Relaxed structures: V4ZnC2S

One point defect at a time was put into V4ZnC2S: Zn-on-C antisite; C-on-S antisite; Zn vacancy. The perfect cell has 32 atoms. Its lattice was held, and the atoms relaxed.

V4ZnC2S (P-6m2), relaxed in BEEF-vdW (VASP):
{"group": "P-6m2", "cell": {"a": 3.029, "c": 11.843}, "sites": [["C", "2i", "2/3", "1/3", 0.2656], ["S", "1d", "1/3", "2/3", 0.5], ["V", "2g", 0, 0, 0.361], ["V", "2h", "1/3", "2/3", 0.1822], ["Zn", "1a", 0, 0, 0]]}

V4ZnC2S (P-6m2), relaxed in r2SCAN+rVV10 (our DFT code):
{"group": "P-6m2", "cell": {"a": 3.007, "c": 11.683}, "sites": [["C", "2i", "2/3", "1/3", 0.2641], ["S", "1d", "1/3", "2/3", 0.5], ["V", "2g", 0, 0, 0.3609], ["V", "2h", "1/3", "2/3", 0.1801], ["Zn", "1a", 0, 0, 0]]}

A neutral Zn-on-C antisite in V4ZnC2S (P-6m2), 32-atom cell, relaxed in r2SCAN (our DFT code):
{"group": "P3m1", "cell": {"a": 6.029, "c": 11.72}, "sites": [["C", "1a", 0, 0, 0.7359], ["C", "3d", 0.0035, 0.5017, 0.2646], ["C", "3d", 0.5003, 0.0006, 0.7366], ["S", "1b", "1/3", "2/3", 0.5108], ["S", "3d", 0.3342, 0.1671, 0.5], ["V", "1b", "1/3", "2/3", 0.1788], ["V", "1b", "1/3", "2/3", 0.8199], ["V", "1c", "2/3", "1/3", 0.3614], ["V", "1c", "2/3", "1/3", 0.6411], ["V", "3d", 0.1672, 0.3344, 0.6415], ["V", "3d", 0.1853, 0.3705, 0.3718], ["V", "3d", 0.3322, 0.1661, 0.8195], ["V", "3d", 0.3781, 0.1891, 0.1687], ["Zn", "1a", 0, 0, 0.2591], ["Zn", "1c", "2/3", "1/3", 0.9865], ["Zn", "3d", 0.1673, 0.3346, 0.9995]]}

A neutral Zn-on-C antisite in V4ZnC2S (P-6m2), 32-atom cell, relaxed in PBEsol (our DFT code):
{"group": "P3m1", "cell": {"a": 5.97, "c": 11.678}, "sites": [["C", "1a", 0, 0, 0.7358], ["C", "3d", 0.0036, 0.5018, 0.2655], ["C", "3d", 0.5001, 0.0003, 0.7363], ["S", "1b", "1/3", "2/3", 0.5107], ["S", "3d", 0.3342, 0.1671, 0.5003], ["V", "1b", "1/3", "2/3", 0.1793], ["V", "1b", "1/3", "2/3", 0.8203], ["V", "1c", "2/3", "1/3", 0.3617], ["V", "1c", "2/3", "1/3", 0.6406], ["V", "3d", 0.1667, 0.3333, 0.6409], ["V", "3d", 0.1845, 0.369, 0.3727], ["V", "3d", 0.3321, 0.1661, 0.8198], ["V", "3d", 0.3804, 0.1902, 0.1676], ["Zn", "1a", 0, 0, 0.258], ["Zn", "1c", "2/3", "1/3", 0.9858], ["Zn", "3d", 0.1673, 0.3347, 0.9995]]}

A neutral Zn-on-C antisite in V4ZnC2S (P-6m2), 32-atom cell, relaxed in BEEF-vdW (VASP):
{"group": "P3m1", "cell": {"a": 6.058, "c": 11.843}, "sites": [["C", "1a", 0, 0, 0.7349], ["C", "3d", 0.0038, 0.5019, 0.2666], ["C", "3d", 0.5002, 0.0004, 0.7354], ["S", "1b", "1/3", "2/3", 0.5115], ["S", "3d", 0.3342, 0.1671, 0.5002], ["V", "1b", "1/3", "2/3", 0.1812], ["V", "1b", "1/3", "2/3", 0.8184], ["V", "1c", "2/3", "1/3", 0.362], ["V", "1c", "2/3", "1/3", 0.6407], ["V", "3d", 0.1666, 0.3332, 0.6412], ["V", "3d", 0.1853, 0.3706, 0.373], ["V", "3d", 0.332, 0.166, 0.818], ["V", "3d", 0.3835, 0.1918, 0.1689], ["Zn", "1a", 0, 0, 0.2578], ["Zn", "1c", "2/3", "1/3", 0.9849], ["Zn", "3d", 0.1676, 0.3351, 0.9996]]}

A neutral Zn-on-C antisite in V4ZnC2S (P-6m2), 32-atom cell, relaxed in r2SCAN+rVV10 (our DFT code):
{"group": "P3m1", "cell": {"a": 6.014, "c": 11.683}, "sites": [["C", "1a", 0, 0, 0.7362], ["C", "3d", 0.0033, 0.5017, 0.2642], ["C", "3d", 0.5003, 0.0005, 0.737], ["S", "1b", "1/3", "2/3", 0.5108], ["S", "3d", 0.3341, 0.1671, 0.5], ["V", "1b", "1/3", "2/3", 0.178], ["V", "1b", "1/3", "2/3", 0.8207], ["V", "1c", "2/3", "1/3", 0.3612], ["V", "1c", "2/3", "1/3", 0.6411], ["V", "3d", 0.1671, 0.3342, 0.6415], ["V", "3d", 0.1851, 0.3702, 0.3718], ["V", "3d", 0.3322, 0.1661, 0.8203], ["V", "3d", 0.3772, 0.1886, 0.1679], ["Zn", "1a", 0, 0, 0.2592], ["Zn", "1c", "2/3", "1/3", 0.9865], ["Zn", "3d", 0.1671, 0.3342, 0.9995]]}

A neutral C-on-S antisite in V4ZnC2S (P-6m2), 32-atom cell, relaxed in r2SCAN (our DFT code):
{"group": "P-6m2", "cell": {"a": 6.029, "c": 11.72}, "sites": [["C", "1b", 0, 0, 0.5], ["C", "2i", "2/3", "1/3", 0.2746], ["C", "6n", 0.1656, 0.3311, 0.2686], ["S", "3k", 0.0022, 0.5011, 0.5], ["V", "2g", 0, 0, 0.1834], ["V", "2h", "1/3", "2/3", 0.3635], ["V", "6n", 0.3102, 0.1551, 0.3709], ["V", "6n", 0.5022, 0.0044, 0.1876], ["Zn", "1c", "1/3", "2/3", 0], ["Zn", "3j", 0.3413, 0.1707, 0]]}

A neutral C-on-S antisite in V4ZnC2S (P-6m2), 32-atom cell, relaxed in PBEsol (our DFT code):
{"group": "P-6m2", "cell": {"a": 5.97, "c": 11.678}, "sites": [["C", "1f", "2/3", "1/3", 0.5], ["C", "2h", "1/3", "2/3", 0.2754], ["C", "6n", 0.3355, 0.1678, 0.2688], ["S", "3k", 0.1655, 0.331, 0.5], ["V", "2g", 0, 0, 0.3637], ["V", "2i", "2/3", "1/3", 0.1832], ["V", "6n", 0.169, 0.338, 0.187], ["V", "6n", 0.5106, 0.0211, 0.3708], ["Zn", "1a", 0, 0, 0], ["Zn", "3j", 0.0067, 0.5033, 0]]}

A neutral C-on-S antisite in V4ZnC2S (P-6m2), 32-atom cell, relaxed in BEEF-vdW (VASP):
{"group": "P-6m2", "cell": {"a": 6.058, "c": 11.843}, "sites": [["C", "1b", 0, 0, 0.5], ["C", "2i", "2/3", "1/3", 0.2767], ["C", "6n", 0.1656, 0.3312, 0.2697], ["S", "3k", 0.0026, 0.5013, 0.5], ["V", "2g", 0, 0, 0.1852], ["V", "2h", "1/3", "2/3", 0.3638], ["V", "6n", 0.3102, 0.1551, 0.3715], ["V", "6n", 0.5026, 0.0052, 0.1892], ["Zn", "1c", "1/3", "2/3", 0], ["Zn", "3j", 0.3389, 0.1695, 0]]}

A neutral C-on-S antisite in V4ZnC2S (P-6m2), 32-atom cell, relaxed in r2SCAN+rVV10 (our DFT code):
{"group": "P-6m2", "cell": {"a": 6.014, "c": 11.683}, "sites": [["C", "1b", 0, 0, 0.5], ["C", "2i", "2/3", "1/3", 0.2743], ["C", "6n", 0.1656, 0.3311, 0.2681], ["S", "3k", 0.0022, 0.5011, 0.5], ["V", "2g", 0, 0, 0.1825], ["V", "2h", "1/3", "2/3", 0.3634], ["V", "6n", 0.3106, 0.1553, 0.3707], ["V", "6n", 0.5022, 0.0044, 0.1867], ["Zn", "1c", "1/3", "2/3", 0], ["Zn", "3j", 0.3413, 0.1706, 0]]}

A neutral Zn vacancy in V4ZnC2S (P-6m2), 32-atom cell, relaxed in r2SCAN (our DFT code):
{"group": "P-6m2", "cell": {"a": 6.029, "c": 11.72}, "sites": [["C", "2h", "1/3", "2/3", 0.2607], ["C", "6n", 0.3344, 0.1672, 0.2627], ["S", "1f", "2/3", "1/3", 0.5], ["S", "3k", 0.1665, 0.3331, 0.5], ["V", "2g", 0, 0, 0.3595], ["V", "2i", "2/3", "1/3", 0.1779], ["V", "6n", 0.1664, 0.3329, 0.1795], ["V", "6n", 0.5001, 0.0003, 0.3596], ["Zn", "3j", 0.0006, 0.5003, 0]]}

A neutral Zn vacancy in V4ZnC2S (P-6m2), 32-atom cell, relaxed in PBEsol (our DFT code):
{"group": "P-6m2", "cell": {"a": 5.97, "c": 11.678}, "sites": [["C", "2h", "1/3", "2/3", 0.2609], ["C", "6n", 0.334, 0.167, 0.263], ["S", "1f", "2/3", "1/3", 0.5], ["S", "3k", 0.1666, 0.3332, 0.5], ["V", "2g", 0, 0, 0.3595], ["V", "2i", "2/3", "1/3", 0.178], ["V", "6n", 0.0001, 0.5, 0.3597], ["V", "6n", 0.1663, 0.3327, 0.1786], ["Zn", "3j", 0.5011, 0.0021, 0]]}

A neutral Zn vacancy in V4ZnC2S (P-6m2), 32-atom cell, relaxed in BEEF-vdW (VASP):
{"group": "P-6m2", "cell": {"a": 6.058, "c": 11.843}, "sites": [["C", "2h", "1/3", "2/3", 0.262], ["C", "6n", 0.3341, 0.167, 0.2641], ["S", "1f", "2/3", "1/3", 0.5], ["S", "3k", 0.1666, 0.3331, 0.5], ["V", "2g", 0, 0, 0.3597], ["V", "2i", "2/3", "1/3", 0.18], ["V", "6n", 0.1663, 0.3327, 0.1808], ["V", "6n", 0.5, 0, 0.3599], ["Zn", "3j", 0.5006, 0.0012, 0]]}

A neutral Zn vacancy in V4ZnC2S (P-6m2), 32-atom cell, relaxed in r2SCAN+rVV10 (our DFT code):
{"group": "P-6m2", "cell": {"a": 6.014, "c": 11.683}, "sites": [["C", "2h", "1/3", "2/3", 0.26], ["C", "6n", 0.3343, 0.1672, 0.2623], ["S", "1f", "2/3", "1/3", 0.5], ["S", "3k", 0.1666, 0.3332, 0.5], ["V", "2g", 0, 0, 0.3594], ["V", "2i", "2/3", "1/3", 0.1772], ["V", "6n", 0.1662, 0.3324, 0.1784], ["V", "6n", 0.5, 0, 0.3595], ["Zn", "3j", 0.0005, 0.5002, 0]]}
